Tetragonal MoCo8 from first principles

The starting structure is a calculated one from the Alexandria database (agm003266957).

The DFT code relaxed the cell in PBEsol, with the DFT code's soft PAW datasets, plane waves to 420 eV, Gaussian smearing of 0.1 eV. That geometry also served for the hybrid HSE12s. A copy was also relaxed with the machine-learned potential PET-OMat-S and r2SCAN.

Computing times, on virtual CPUs of a shared AMD EPYC server
Method | k-points | One run
PBEsol | 10×10×10 | 1.7 min on 1 CPU
r2SCAN | 10×10×10 | 60 s on 2 CPUs
HSE12s | 10×10×10 | 3.4 min on 16 CPUs
PET-OMat-S | n/a | under 1 s on 1 CPU
PBEsol+DMFT (w2dynamics) | 10×10×10 | not given
One run is the wall time to compute the 9-atom cell from scratch, at fixed geometry with those k-points, plus any analysis of its bands, orbitals and charges, which differs between methods. DMFT's k-points and times are for primitive cells, which can have fewer atoms, and one run covers its bands and all the iterations of its loop.

HSE12s tends to make a metal's bands too wide and its moments too large, so a GGA is often nearer to measurement. HSE12s is a refit of the screened hybrid HSE06, with more exact exchange of half the range. The density of states is a broadened average over interpolated bands, and can be 20% or more from the value at the Fermi level itself. Bulk MoCo8 was computed with parallel spins. At its relaxed geometry under PBEsol, one antiparallel start ends about 50 meV per magnetic atom higher, and no other order was tried.

Tetragonal, I4/mmm (No. 139), with a = 7.433 Å, c = 3.497 Å
Co 8h (0.329, 0.329, 0), 8i (0, 0.337, 0)
Mo 2a (0, 0, 0)

Property | Method and value
Formation energy (eV/atom) | PBEsol gives 0.042, PET-OMat-S gives 0.060
Spin moment per atom (μB) | PBEsol gives 0.99, HSE12s gives 1.73, r2SCAN gives 1.47
Volume per atom (Å³) | PBEsol gives 10.74, PET-OMat-S gives 11.21
Bulk modulus (GPa) | PBEsol gives 250, PET-OMat-S gives 177
Density of states at E_F (states/eV per atom) | PBEsol gives 1.25, HSE12s gives 0.43, r2SCAN gives 1.00
Shear modulus (GPa) | PBEsol gives 122, PET-OMat-S gives 96
Debye temperature from elasticity (K) | PBEsol gives 533, PET-OMat-S gives 474

It has no band gap in PBEsol, and the states at the Fermi level are mainly Co d. It has none in HSE12s either. The force field EAM disagrees on the shear modulus, giving 39 GPa. The hybrid HSE06 in a DFT program has no result, as its electronic state failed the program's own checks. Dynamical mean-field theory (PBEsol+DMFT in w2dynamics; U = 7.3 eV and J = 0.88 eV on Co d; U = 3.2 eV and J = 0.53 eV on Mo d) describes the paramagnet at 600 K. Such results depend on U and J. The paramagnet is a Fermi liquid. It has a mass enhancement of 1.8 and no large unscreened d moment.

At 0 K, PBEsol finds no imaginary vibration at the zone centre. In PBEsol it is unstable against its elements.